Crystal record: FePtSb (P-62m)

This crystal was derived from FePtP (P-62m; itself made from MnNiP by substitution) by replacing P by Sb.

We optimised the atoms and lattice with plane-wave PBE in Quantum ESPRESSO, keeping the symmetry. We then ran LAK (VASP) and LDA (GPAW) on the result. For comparison we relaxed it with the machine-learned potential SevenNet-l3i5.

Computing times, on virtual CPUs of a shared server
Method | k-points | One run
PBE (Quantum ESPRESSO) | 6×6×9 | 3.5 min on 8 CPUs
LDA (GPAW) | 6×6×9 | not given
LAK (VASP) | 6×6×9 | not given
SevenNet-l3i5 | n/a | under 1 s on 1 CPU
One run is the wall time to compute the 9-atom cell from scratch, at fixed geometry with those k-points, plus any analysis of its bands, orbitals and charges, which differs between methods.

The cell's proportions changed by 52% as it relaxed. The density of states is a broadened average over interpolated bands, and can be 20% or more from the value at the Fermi level itself. The spins were started parallel, and another order may lie lower.

data_FePtSb
_symmetry_space_group_name_H-M 'P-62m'
_symmetry_Int_Tables_number 189
_cell_length_a 7.656
_cell_length_b 7.656
_cell_length_c 3.032
_cell_angle_alpha 90
_cell_angle_beta 90
_cell_angle_gamma 120
loop_
_atom_site_label
_atom_site_fract_x
_atom_site_fract_y
_atom_site_fract_z
Sb1 0 0 0
Sb2 0.3333 0.6667 0.5
Fe1 0 0.6445 0
Pt1 0 0.3091 0.5

At 0 K, SevenNet-l3i5 finds it unstable, with imaginary vibration at the zone centre (down to 32i cm⁻¹). In PBE it is unstable against its elements.

Formation energy (eV/atom): PBE gives 0.147, SevenNet-l3i5 gives 0.020
Spin moment per atom (μB): PBE gives 0.90, LAK gives 1.00, LDA gives 0.84
Volume per atom (Å³): PBE gives 17.10, SevenNet-l3i5 gives 16.74
Density of states at E_F (states/eV per atom): PBE gives 1.21, LAK gives 0.52, LDA gives 1.42

It has no band gap in PBE, and the states at the Fermi level are mainly Fe d.